Computed properties of TaRhCuGa (F-43m)

The starting structure is a calculated one from the Open Quantum Materials Database.

Structure relaxed by r2SCAN in our DFT code. Also run on that structure: the hybrid HSE06 (our DFT code). Relaxed separately: PBEsol (our DFT code) and the machine-learned potential SevenNet-l3i5+D3(BJ).

Computing times, on virtual CPUs of a shared AMD EPYC server
Method | k-points | One run
r2SCAN (our DFT code) | 9×9×9 | 30 s on 1 CPU
r2SCAN (VASP) | 9×9×9 | not given
PBEsol (our DFT code) | 9×9×9 | 20 s on 1 CPU
rMS-RPBEl (VASP) | 9×9×9 | not given
r2SCAN+SOC (our DFT code) | 9×9×9 | 50 s on 1 CPU
HSE06 (our DFT code) | 5×5×5 | 38 s on 1 CPU
HISS (our DFT code) | 5×5×5 | 44 s on 1 CPU
HSE06 (VASP) | 5×5×5 | not given
SevenNet-l3i5+D3(BJ) | n/a | under 1 s on 1 CPU
PBEsol+DMFT (w2dynamics) | 10×10×10 | not given
One run is the wall time to compute the 4-atom cell from scratch, at fixed geometry with those k-points, plus any analysis of its bands, orbitals and charges, which differs between methods. DMFT's k-points and times are for primitive cells, which can have fewer atoms, and one run covers its bands and all the iterations of its loop.

The crystal is cubic, F-43m (No. 216), with a = 6.124 Å. Its sites are Cu 4d (1/4, 1/4, 3/4); Ga 4b (0, 0, 1/2); Rh 4c (1/4, 1/4, 1/4); Ta 4a (0, 0, 0).

At 0 K, PBEsol finds it unstable against strain.

Band gap (eV): r2SCAN gives 0.08, HSE06 gives 0.41, PBEsol gives 0.05
Formation energy (eV/atom): r2SCAN gives −0.353, PBEsol gives −0.327, SevenNet-l3i5+D3(BJ) gives −0.364
Volume per atom (Å³): r2SCAN gives 14.35, PBEsol gives 14.19, SevenNet-l3i5+D3(BJ) gives 14.12
Highest TO phonon at Γ (cm⁻¹): PBEsol gives 188, SevenNet-l3i5+D3(BJ) gives 208

Dynamical mean-field theory (PBEsol+DMFT in w2dynamics; U = 4.5 eV and J = 0.67 eV on Rh d) describes the paramagnet at 600 K. Such results depend on U and J. The paramagnet is a Fermi liquid. It has a mass enhancement of 1.0 and no large unscreened d moment.